Relaxed structures: TaPt2SSe5

Biaxial strain was applied to TaPt2SSe5 in the (0001) plane. Positive strain is tensile. The atoms and the rest of the lattice relaxed, so that the only stress is the imposed one.

TaPt2SSe5 (P3m1), -1.6% biaxial strain in the (0001) plane, relaxed in r2SCAN+D3(BJ):
{"group": "P3m1", "cell": {"a": 3.556, "c": 17.452}, "sites": [["Pt", "1a", 0, 0, 0.3453], ["Pt", "1a", 0, 0, 0.6562], ["S", "1b", "1/3", "2/3", 0.4163], ["Se", "1b", "1/3", "2/3", 0.0928], ["Se", "1b", "1/3", "2/3", 0.7363], ["Se", "1c", "2/3", "1/3", 0.2663], ["Se", "1c", "2/3", "1/3", 0.5767], ["Se", "1c", "2/3", "1/3", 0.9092], ["Ta", "1a", 0, 0, 0.0009]]}

TaPt2SSe5 (P3m1), -1.6% biaxial strain in the (0001) plane, relaxed in rVV10:
{"group": "P3m1", "cell": {"a": 3.631, "c": 17.319}, "sites": [["Pt", "1a", 0, 0, 0.3467], ["Pt", "1a", 0, 0, 0.6548], ["S", "1b", "1/3", "2/3", 0.4194], ["Se", "1b", "1/3", "2/3", 0.095], ["Se", "1b", "1/3", "2/3", 0.7372], ["Se", "1c", "2/3", "1/3", 0.2654], ["Se", "1c", "2/3", "1/3", 0.5731], ["Se", "1c", "2/3", "1/3", 0.9074], ["Ta", "1a", 0, 0, 0.0011]]}

TaPt2SSe5 (P3m1), -1.6% biaxial strain in the (0001) plane, relaxed in HSE06+D3(BJ):
{"group": "P3m1", "cell": {"a": 3.522, "c": 16.329}, "sites": [["Pt", "1a", 0, 0, 0.3482], ["Pt", "1a", 0, 0, 0.6535], ["S", "1b", "1/3", "2/3", 0.423], ["Se", "1b", "1/3", "2/3", 0.0993], ["Se", "1b", "1/3", "2/3", 0.7383], ["Se", "1c", "2/3", "1/3", 0.2645], ["Se", "1c", "2/3", "1/3", 0.5696], ["Se", "1c", "2/3", "1/3", 0.9028], ["Ta", "1a", 0, 0, 0.0009]]}

TaPt2SSe5 (P3m1), -0.8% biaxial strain in the (0001) plane, relaxed in r2SCAN+D3(BJ):
{"group": "P3m1", "cell": {"a": 3.585, "c": 17.26}, "sites": [["Pt", "1a", 0, 0, 0.3463], ["Pt", "1a", 0, 0, 0.6551], ["S", "1b", "1/3", "2/3", 0.4172], ["Se", "1b", "1/3", "2/3", 0.0932], ["Se", "1b", "1/3", "2/3", 0.7351], ["Se", "1c", "2/3", "1/3", 0.2674], ["Se", "1c", "2/3", "1/3", 0.5757], ["Se", "1c", "2/3", "1/3", 0.909], ["Ta", "1a", 0, 0, 0.001]]}

TaPt2SSe5 (P3m1), -0.8% biaxial strain in the (0001) plane, relaxed in rVV10:
{"group": "P3m1", "cell": {"a": 3.661, "c": 17.127}, "sites": [["Pt", "1a", 0, 0, 0.3472], ["Pt", "1a", 0, 0, 0.6541], ["S", "1b", "1/3", "2/3", 0.4199], ["Se", "1b", "1/3", "2/3", 0.0954], ["Se", "1b", "1/3", "2/3", 0.7364], ["Se", "1c", "2/3", "1/3", 0.2661], ["Se", "1c", "2/3", "1/3", 0.5725], ["Se", "1c", "2/3", "1/3", 0.9072], ["Ta", "1a", 0, 0, 0.0012]]}

TaPt2SSe5 (P3m1), -0.8% biaxial strain in the (0001) plane, relaxed in HSE06+D3(BJ):
{"group": "P3m1", "cell": {"a": 3.551, "c": 16.125}, "sites": [["Pt", "1a", 0, 0, 0.3491], ["Pt", "1a", 0, 0, 0.6523], ["S", "1b", "1/3", "2/3", 0.4239], ["Se", "1b", "1/3", "2/3", 0.0999], ["Se", "1b", "1/3", "2/3", 0.7371], ["Se", "1c", "2/3", "1/3", 0.2655], ["Se", "1c", "2/3", "1/3", 0.5686], ["Se", "1c", "2/3", "1/3", 0.9024], ["Ta", "1a", 0, 0, 0.0011]]}

TaPt2SSe5 (P3m1), +0.8% biaxial strain in the (0001) plane, relaxed in r2SCAN+D3(BJ):
{"group": "P3m1", "cell": {"a": 3.643, "c": 16.871}, "sites": [["Pt", "1a", 0, 0, 0.3481], ["Pt", "1a", 0, 0, 0.6531], ["S", "1b", "1/3", "2/3", 0.4188], ["Se", "1b", "1/3", "2/3", 0.094], ["Se", "1b", "1/3", "2/3", 0.733], ["Se", "1c", "2/3", "1/3", 0.2694], ["Se", "1c", "2/3", "1/3", 0.574], ["Se", "1c", "2/3", "1/3", 0.9085], ["Ta", "1a", 0, 0, 0.0011]]}

TaPt2SSe5 (P3m1), +0.8% biaxial strain in the (0001) plane, relaxed in rVV10:
{"group": "P3m1", "cell": {"a": 3.72, "c": 16.746}, "sites": [["Pt", "1a", 0, 0, 0.3482], ["Pt", "1a", 0, 0, 0.6528], ["S", "1b", "1/3", "2/3", 0.4209], ["Se", "1b", "1/3", "2/3", 0.0962], ["Se", "1b", "1/3", "2/3", 0.735], ["Se", "1c", "2/3", "1/3", 0.2673], ["Se", "1c", "2/3", "1/3", 0.5714], ["Se", "1c", "2/3", "1/3", 0.9068], ["Ta", "1a", 0, 0, 0.0014]]}

TaPt2SSe5 (P3m1), +0.8% biaxial strain in the (0001) plane, relaxed in HSE06+D3(BJ):
{"group": "P3m1", "cell": {"a": 3.608, "c": 15.772}, "sites": [["Pt", "1a", 0, 0, 0.3503], ["Pt", "1a", 0, 0, 0.6509], ["S", "1b", "1/3", "2/3", 0.4249], ["Se", "1b", "1/3", "2/3", 0.1008], ["Se", "1b", "1/3", "2/3", 0.7354], ["Se", "1c", "2/3", "1/3", 0.267], ["Se", "1c", "2/3", "1/3", 0.5675], ["Se", "1c", "2/3", "1/3", 0.902], ["Ta", "1a", 0, 0, 0.0013]]}

TaPt2SSe5 (P3m1), +1.6% biaxial strain in the (0001) plane, relaxed in r2SCAN+D3(BJ):
{"group": "P3m1", "cell": {"a": 3.672, "c": 16.679}, "sites": [["Pt", "1a", 0, 0, 0.3489], ["Pt", "1a", 0, 0, 0.6522], ["S", "1b", "1/3", "2/3", 0.4196], ["Se", "1b", "1/3", "2/3", 0.0944], ["Se", "1b", "1/3", "2/3", 0.732], ["Se", "1c", "2/3", "1/3", 0.2703], ["Se", "1c", "2/3", "1/3", 0.5731], ["Se", "1c", "2/3", "1/3", 0.9083], ["Ta", "1a", 0, 0, 0.0012]]}

TaPt2SSe5 (P3m1), +1.6% biaxial strain in the (0001) plane, relaxed in rVV10:
{"group": "P3m1", "cell": {"a": 3.749, "c": 16.566}, "sites": [["Pt", "1a", 0, 0, 0.3485], ["Pt", "1a", 0, 0, 0.6523], ["S", "1b", "1/3", "2/3", 0.4212], ["Se", "1b", "1/3", "2/3", 0.0965], ["Se", "1b", "1/3", "2/3", 0.7344], ["Se", "1c", "2/3", "1/3", 0.2678], ["Se", "1c", "2/3", "1/3", 0.5711], ["Se", "1c", "2/3", "1/3", 0.9067], ["Ta", "1a", 0, 0, 0.0015]]}

TaPt2SSe5 (P3m1), +1.6% biaxial strain in the (0001) plane, relaxed in HSE06+D3(BJ):
{"group": "P3m1", "cell": {"a": 3.637, "c": 15.616}, "sites": [["Pt", "1a", 0, 0, 0.3506], ["Pt", "1a", 0, 0, 0.6504], ["S", "1b", "1/3", "2/3", 0.4251], ["Se", "1b", "1/3", "2/3", 0.101], ["Se", "1b", "1/3", "2/3", 0.7347], ["Se", "1c", "2/3", "1/3", 0.2677], ["Se", "1c", "2/3", "1/3", 0.5672], ["Se", "1c", "2/3", "1/3", 0.9019], ["Ta", "1a", 0, 0, 0.0014]]}

TaPt2SSe5 (P3m1), +1.6% biaxial strain in the (0001) plane, other dimensions held, relaxed in r2SCAN+D3(BJ):
{"group": "P3m1", "cell": {"a": 3.672, "c": 17.066}, "sites": [["Pt", "1a", 0, 0, 0.3481], ["Pt", "1a", 0, 0, 0.653], ["S", "1b", "1/3", "2/3", 0.4175], ["Se", "1b", "1/3", "2/3", 0.0924], ["Se", "1b", "1/3", "2/3", 0.7312], ["Se", "1c", "2/3", "1/3", 0.2712], ["Se", "1c", "2/3", "1/3", 0.5754], ["Se", "1c", "2/3", "1/3", 0.9101], ["Ta", "1a", 0, 0, 0.0011]]}

TaPt2SSe5 (P3m1), +1.6% biaxial strain in the (0001) plane, other dimensions held, relaxed in rVV10:
{"group": "P3m1", "cell": {"a": 3.749, "c": 16.936}, "sites": [["Pt", "1a", 0, 0, 0.3485], ["Pt", "1a", 0, 0, 0.6525], ["S", "1b", "1/3", "2/3", 0.4197], ["Se", "1b", "1/3", "2/3", 0.0946], ["Se", "1b", "1/3", "2/3", 0.733], ["Se", "1c", "2/3", "1/3", 0.2693], ["Se", "1c", "2/3", "1/3", 0.5726], ["Se", "1c", "2/3", "1/3", 0.9085], ["Ta", "1a", 0, 0, 0.0014]]}

TaPt2SSe5 (P3m1), +1.6% biaxial strain in the (0001) plane, other dimensions held, relaxed in HSE06+D3(BJ):
{"group": "P3m1", "cell": {"a": 3.637, "c": 15.938}, "sites": [["Pt", "1a", 0, 0, 0.3504], ["Pt", "1a", 0, 0, 0.6507], ["S", "1b", "1/3", "2/3", 0.4236], ["Se", "1b", "1/3", "2/3", 0.0993], ["Se", "1b", "1/3", "2/3", 0.7335], ["Se", "1c", "2/3", "1/3", 0.2688], ["Se", "1c", "2/3", "1/3", 0.5688], ["Se", "1c", "2/3", "1/3", 0.9036], ["Ta", "1a", 0, 0, 0.0013]]}
